Relaxed structures: Sn8Si7C

One point defect at a time was put into Sn8Si7C: Si vacancy (site 3 of 7); Sn-on-Si antisite (site 7 of 7); Sn vacancy (site 2 of 8). The perfect cell has 32 atoms. Its lattice was held, and the atoms relaxed.

Sn8Si7C (P1), relaxed in r2SCAN (our DFT code):
32
Lattice="0 -8.2461 0 9.1275 -2.0615 0.0468 0.5363 2.0615 10.8251" pbc="T T T"
Sn 2.734 -8.246 0.302
Sn 2.734 -4.123 0.302
Sn 4.489 -6.184 1.123
Sn 4.489 -2.061 1.123
Sn 8.565 -8.247 2.207
Si 0.944 -4.124 2.195
Sn 8.565 -4.124 2.207
Si 0.944 -0.001 2.195
Si 5.449 -6.184 3.627
Si 5.449 -2.061 3.627
Si 6.702 -8.246 3.992
Si 6.702 -4.123 3.992
Sn 1.778 -4.123 4.599
Sn 1.778 0 4.599
Sn 3.454 -6.185 5.28
Sn 3.454 -2.062 5.28
Si 7.678 -8.246 6.177
Si 7.678 -4.123 6.177
Si 9.005 -6.184 6.418
Si 9.005 -2.061 6.418
Si 4.085 -6.186 7.776
Si 4.085 -2.063 7.776
Sn 5.655 -4.124 7.885
Sn 5.655 -0.001 7.885
Sn 1.423 -4.123 8.62
Sn 1.423 0 8.62
C 2.593 -6.185 8.958
C 2.593 -2.062 8.958
Si 6.849 -4.123 10.135
Si 6.849 0 10.135
Sn 8.323 -6.184 10.398
Sn 8.323 -2.061 10.398

Sn8Si7C (P1), relaxed in PBEsol (our DFT code):
32
Lattice="0 -8.1718 0 9.1152 -2.0429 0.0573 0.5482 2.0429 10.7966" pbc="T T T"
Sn 2.72 -8.171 0.283
Sn 2.72 -4.085 0.283
Sn 4.497 -6.128 1.141
Sn 4.497 -2.042 1.141
Sn 8.539 -8.171 2.21
Si 0.944 -4.086 2.174
Sn 8.539 -4.086 2.21
Si 0.944 0 2.174
Si 5.449 -6.128 3.637
Si 5.449 -2.042 3.637
Si 6.698 -8.171 4.007
Si 6.698 -4.085 4.007
Sn 1.763 -4.087 4.577
Sn 1.763 -0.001 4.577
Sn 3.457 -6.13 5.28
Sn 3.457 -2.044 5.28
Si 7.676 -8.171 6.181
Si 7.676 -4.085 6.181
Si 8.999 -6.128 6.422
Si 8.999 -2.042 6.422
Si 4.084 -6.131 7.763
Si 4.084 -2.045 7.763
Sn 5.655 -4.088 7.87
Sn 5.655 -0.002 7.87
Sn 1.455 -4.085 8.586
Sn 1.455 0.001 8.586
C 2.592 -6.129 8.934
C 2.592 -2.043 8.934
Si 6.851 -4.087 10.114
Si 6.851 -0.001 10.114
Sn 8.344 -6.13 10.364
Sn 8.344 -2.044 10.364

Sn8Si7C (P1), relaxed in LDA (CP2K):
32
Lattice="0 -8.1244 0 8.9501 -2.0311 0.0373 0.5156 2.0311 10.6366" pbc="T T T"
Sn 2.691 -8.124 0.3
Sn 2.691 -4.062 0.3
Sn 4.387 -6.093 1.083
Sn 4.387 -2.031 1.083
Sn 8.403 -8.124 2.153
Si 0.93 -4.062 2.156
Sn 8.403 -4.062 2.153
Si 0.93 0 2.156
Si 5.324 -6.093 3.548
Si 5.324 -2.031 3.548
Si 6.565 -8.124 3.904
Si 6.565 -4.062 3.904
Sn 1.75 -4.063 4.523
Sn 1.75 0 4.523
Sn 3.369 -6.094 5.182
Sn 3.369 -2.031 5.182
Si 7.522 -8.124 6.07
Si 7.522 -4.062 6.07
Si 8.835 -6.093 6.308
Si 8.835 -2.031 6.308
Si 3.999 -6.094 7.633
Si 3.999 -2.032 7.633
Sn 5.532 -4.063 7.742
Sn 5.532 -0.001 7.742
Sn 1.382 -4.062 8.486
Sn 1.382 0 8.486
C 2.532 -6.093 8.81
C 2.532 -2.031 8.81
Si 6.712 -4.063 9.951
Si 6.712 -0.001 9.951
Sn 8.158 -6.094 10.213
Sn 8.158 -2.032 10.213

A neutral Si vacancy (site 3 of 7) in Sn8Si7C (P1), 32-atom cell, relaxed in r2SCAN (our DFT code):
31
Lattice="0 -8.2461 0 9.1275 -2.0615 0.0468 0.5363 2.0615 10.8251" pbc="T T T"
Sn 2.845 -4.109 0.295
Sn 2.231 -8.247 0.35
Sn 4.449 -6.405 1.085
Sn 4.446 -1.834 1.123
Si 1.036 -4.113 2.205
Sn 8.864 -8.389 2.411
Sn 8.81 -3.982 2.411
Si 5.469 -6.225 3.552
Si 5.461 -2.023 3.602
Si 6.763 -8.246 3.981
Si 6.683 -4.128 3.973
Sn 1.295 -0.014 4.106
Sn 1.861 -4.136 4.628
Sn 3.432 -6.392 5.186
Sn 3.409 -1.877 5.219
Si 7.665 -8.243 6.197
Si 7.64 -4.126 6.17
Si 8.998 -6.176 6.394
Si 8.967 -2.071 6.365
Si 4.069 -6.225 7.745
Si 4.093 -2.018 7.768
Sn 5.666 -4.137 7.906
Sn 5.704 0.015 7.955
Sn 1.405 -4.123 8.597
Sn 1.377 0.008 8.584
C 2.572 -6.192 8.863
C 2.614 -2.043 8.956
Si 6.936 -4.148 10.231
Si 6.895 0.03 10.224
Sn 8.459 -6.226 10.564
Sn 8.392 -2.018 10.564

A neutral Si vacancy (site 3 of 7) in Sn8Si7C (P1), 32-atom cell, relaxed in PBEsol (our DFT code):
31
Lattice="0 -8.1718 0 9.1152 -2.0429 0.0573 0.5482 2.0429 10.7966" pbc="T T T"
Sn 2.856 -4.07 0.276
Sn 2.137 -8.178 0.377
Sn 4.424 -6.394 1.11
Sn 4.43 -1.774 1.143
Si 1.036 -4.071 2.167
Sn 8.864 -8.336 2.403
Sn 8.81 -3.914 2.405
Si 5.469 -6.173 3.561
Si 5.464 -2.001 3.605
Si 6.772 -8.172 3.98
Si 6.682 -4.09 3.965
Sn 1.319 -0.01 4.078
Sn 1.874 -4.103 4.592
Sn 3.444 -6.36 5.204
Sn 3.417 -1.837 5.218
Si 7.674 -8.169 6.192
Si 7.643 -4.088 6.16
Si 9.005 -6.119 6.375
Si 8.978 -2.053 6.351
Si 4.062 -6.166 7.758
Si 4.096 -2 7.753
Sn 5.668 -4.1 7.894
Sn 5.71 0.017 7.942
Sn 1.431 -4.079 8.558
Sn 1.394 0 8.552
C 2.553 -6.137 8.86
C 2.615 -2.024 8.933
Si 6.921 -4.121 10.223
Si 6.888 0.033 10.214
Sn 8.474 -6.168 10.529
Sn 8.39 -2.008 10.537

A neutral Si vacancy (site 3 of 7) in Sn8Si7C (P1), 32-atom cell, relaxed in LDA (CP2K):
31
Lattice="0 -8.1244 0 8.9501 -2.0311 0.0373 0.5156 2.0311 10.6366" pbc="T T T"
Sn 2.776 -4.049 0.295
Sn 2.175 -8.127 0.376
Sn 4.341 -6.294 1.057
Sn 4.343 -1.826 1.091
Si 0.999 -4.052 2.167
Sn 8.702 -8.289 2.336
Sn 8.652 -3.898 2.341
Si 5.347 -6.131 3.482
Si 5.336 -1.995 3.53
Si 6.635 -8.127 3.883
Si 6.556 -4.064 3.877
Sn 1.294 -0.01 4.034
Sn 1.841 -4.078 4.546
Sn 3.355 -6.297 5.106
Sn 3.325 -1.85 5.126
Si 7.514 -8.122 6.082
Si 7.49 -4.064 6.057
Si 8.808 -2.04 6.248
Si 8.833 -6.085 6.274
Si 3.985 -6.13 7.624
Si 4.01 -1.991 7.624
Sn 5.547 -4.074 7.764
Sn 5.583 0.014 7.808
Sn 1.341 0.004 8.442
Sn 1.367 -4.059 8.454
C 2.501 -6.099 8.732
C 2.553 -2.015 8.806
Si 6.752 0.029 10.039
Si 6.788 -4.088 10.051
Sn 8.288 -6.132 10.361
Sn 8.224 -1.99 10.365

A neutral Sn-on-Si antisite (site 7 of 7) in Sn8Si7C (P1), 32-atom cell, relaxed in r2SCAN (our DFT code):
32
Lattice="0 -8.2461 0 9.1275 -2.0615 0.0468 0.5363 2.0615 10.8251" pbc="T T T"
Sn 2.709 -8.224 0.306
Sn 2.714 -4.144 0.312
Sn 4.495 -6.185 1.125
Sn 4.352 -2.059 1.265
Sn 8.548 -8.235 2.229
Si 0.94 -4.139 2.213
Sn 8.578 -4.135 2.23
Si 0.919 0.015 2.192
Si 5.441 -6.18 3.632
Si 5.431 -2.064 3.685
Si 6.683 -8.243 3.986
Si 6.697 -4.125 3.996
Sn 1.769 -4.126 4.595
Sn 1.779 0.002 4.59
Sn 3.438 -6.171 5.267
Sn 3.424 -2.075 5.298
Si 7.688 -8.244 6.147
Si 7.69 -4.125 6.172
Si 9.008 -6.184 6.415
Si 9.01 -2.061 6.412
Sn 5.601 0.004 7.736
Si 4.075 -6.167 7.752
Si 4.095 -2.081 7.761
Sn 5.674 -4.129 7.874
Sn 1.465 -4.106 8.594
Sn 1.467 -0.016 8.596
C 2.6 -6.185 8.952
C 2.626 -2.061 8.953
Si 6.845 -4.124 10.134
Sn 6.834 0 10.154
Sn 8.432 -6.072 10.404
Sn 8.431 -2.175 10.409

A neutral Sn-on-Si antisite (site 7 of 7) in Sn8Si7C (P1), 32-atom cell, relaxed in PBEsol (our DFT code):
32
Lattice="0 -8.1718 0 9.1152 -2.0429 0.0573 0.5482 2.0429 10.7966" pbc="T T T"
Sn 2.696 -8.136 0.288
Sn 2.701 -4.118 0.292
Sn 4.51 -6.13 1.149
Sn 4.341 -2.039 1.294
Sn 8.508 -8.168 2.23
Si 0.925 -4.107 2.178
Sn 8.552 -4.092 2.23
Si 0.921 0.019 2.174
Si 5.443 -6.121 3.648
Si 5.431 -2.047 3.702
Si 6.674 -8.169 4.008
Si 6.697 -4.086 4.012
Sn 1.742 -4.09 4.559
Sn 1.771 0.005 4.57
Sn 3.44 -6.104 5.269
Sn 3.421 -2.067 5.299
Si 7.693 -8.169 6.151
Si 7.693 -4.086 6.176
Si 9.004 -6.127 6.419
Si 9.008 -2.042 6.417
Si 4.077 -6.105 7.74
Si 4.096 -2.071 7.748
Sn 5.597 0.002 7.706
Sn 5.684 -4.092 7.865
Sn 1.502 -4.07 8.556
Sn 1.508 -0.014 8.557
C 2.605 -6.125 8.931
C 2.631 -2.047 8.933
Si 6.854 -4.086 10.12
Sn 6.814 -0.004 10.135
Sn 8.451 -6.027 10.365
Sn 8.456 -2.149 10.37

A neutral Sn-on-Si antisite (site 7 of 7) in Sn8Si7C (P1), 32-atom cell, relaxed in LDA (CP2K):
32
Lattice="0 -8.1244 0 8.9501 -2.0311 0.0373 0.5156 2.0311 10.6366" pbc="T T T"
Sn 2.668 -8.104 0.305
Sn 2.67 -4.082 0.309
Sn 4.393 -6.093 1.086
Sn 4.263 -2.03 1.209
Sn 8.384 -8.115 2.171
Si 0.924 -4.078 2.172
Sn 8.415 -4.073 2.174
Si 0.907 0.015 2.154
Si 5.316 -6.089 3.554
Si 5.307 -2.034 3.601
Si 6.546 -8.122 3.898
Si 6.561 -4.064 3.907
Sn 1.74 -4.066 4.518
Sn 1.751 0.003 4.516
Sn 3.353 -6.08 5.173
Sn 3.34 -2.045 5.198
Si 7.532 -8.122 6.041
Si 7.534 -4.063 6.065
Si 8.837 -6.093 6.306
Si 8.839 -2.031 6.304
Si 3.991 -6.076 7.612
Si 4.009 -2.05 7.618
Sn 5.482 0.003 7.605
Sn 5.551 -4.067 7.733
Sn 1.421 -4.046 8.462
Sn 1.425 -0.015 8.462
C 2.541 -6.093 8.807
C 2.564 -2.031 8.806
Si 6.711 -4.061 9.95
Sn 6.699 -0.001 9.965
Sn 8.253 -5.992 10.217
Sn 8.257 -2.131 10.222

A neutral Sn vacancy (site 2 of 8) in Sn8Si7C (P1), 32-atom cell, relaxed in r2SCAN (our DFT code) (doubtful: the result may have an error that comes from the set-up or the analysis):
31
Lattice="0 -8.2461 0 9.1275 -2.0615 0.0468 0.5363 2.0615 10.8251" pbc="T T T"
Sn 2.807 -4.105 0.34
Sn 4.41 -6.525 1.122
Sn 4.152 -1.489 1.234
Si 1.399 -0.179 2.111
Sn 8.806 -8.477 2.227
Si 0.943 -4.184 2.176
Sn 8.692 -4.078 2.257
Si 5.593 -6.203 3.502
Si 5.448 -2.004 3.592
Si 6.711 -4.083 3.941
Si 6.814 -8.275 3.975
Sn 1.797 -4.149 4.599
Sn 1.724 -0.029 4.657
Sn 3.581 -6.237 5.166
Sn 3.516 -2.065 5.337
Si 7.683 -8.236 6.205
Si 7.633 -4.113 6.157
Si 8.983 -6.16 6.404
Si 8.945 -2.071 6.472
Si 4.032 -6.185 7.729
Si 4.072 -2.071 7.844
Sn 5.66 -4.148 7.935
Sn 5.638 0.014 7.916
C 2.367 -6.176 8.47
Sn 1.382 -4.176 8.603
Sn 1.329 0.1 8.671
C 2.578 -2.059 9.008
Si 6.866 -4.149 10.215
Si 6.66 0.119 10.268
Sn 8.345 -6.217 10.458
Sn 8.162 -1.959 10.517

A neutral Sn vacancy (site 2 of 8) in Sn8Si7C (P1), 32-atom cell, relaxed in PBEsol (our DFT code) (doubtful: the result may have an error that comes from the set-up or the analysis):
31
Lattice="0 -8.1718 0 9.1152 -2.0429 0.0573 0.5482 2.0429 10.7966" pbc="T T T"
Sn 2.808 -4.075 0.322
Sn 4.321 -6.523 1.158
Sn 4.171 -1.522 1.239
Si 1.503 -0.107 2.003
Si 0.935 -4.126 2.144
Sn 8.788 -8.404 2.249
Sn 8.729 -3.966 2.278
Si 5.597 -6.144 3.484
Si 5.451 -1.994 3.591
Si 6.722 -4.043 3.94
Si 6.802 -8.198 3.982
Sn 1.787 -4.121 4.572
Sn 1.701 -0.001 4.584
Sn 3.607 -6.183 5.177
Sn 3.507 -2.031 5.317
Si 7.678 -8.162 6.206
Si 7.63 -4.077 6.154
Si 8.978 -6.105 6.405
Si 8.949 -2.054 6.462
Si 4.03 -6.13 7.742
Si 4.058 -2.053 7.821
Sn 5.662 -4.105 7.927
Sn 5.64 0.006 7.905
C 2.365 -6.124 8.482
Sn 1.394 -4.127 8.585
Sn 1.342 0.074 8.65
C 2.565 -2.039 8.985
Si 6.817 -4.122 10.239
Si 6.67 0.092 10.256
Sn 8.338 -6.159 10.441
Sn 8.179 -1.969 10.509

A neutral Sn vacancy (site 2 of 8) in Sn8Si7C (P1), 32-atom cell, relaxed in LDA (CP2K) (doubtful: the result may have an error that comes from the set-up or the analysis):
31
Lattice="0 -8.1244 0 8.9501 -2.0311 0.0373 0.5156 2.0311 10.6366" pbc="T T T"
Sn 2.754 -4.051 0.333
Sn 4.258 -6.448 1.098
Sn 4.06 -1.51 1.192
Si 1.42 -0.135 2.034
Si 0.924 -4.108 2.135
Sn 8.631 -8.338 2.17
Sn 8.547 -3.985 2.196
Si 5.467 -6.112 3.415
Si 5.327 -1.981 3.51
Si 6.586 -4.022 3.848
Si 6.675 -8.153 3.886
Sn 1.769 -4.09 4.52
Sn 1.701 -0.016 4.556
Sn 3.509 -6.141 5.082
Sn 3.43 -2.03 5.231
Si 7.48 -4.054 6.046
Si 7.528 -8.115 6.097
Si 8.818 -6.07 6.298
Si 8.785 -2.041 6.356
Si 3.95 -6.093 7.605
Si 3.985 -2.04 7.695
Sn 5.542 -4.083 7.794
Sn 5.518 0.011 7.776
C 2.309 -6.087 8.362
Sn 1.343 -4.113 8.475
Sn 1.293 0.091 8.538
C 2.515 -2.032 8.858
Si 6.695 -4.096 10.054
Si 6.526 0.105 10.088
Sn 8.168 -6.123 10.27
Sn 8.001 -1.948 10.33
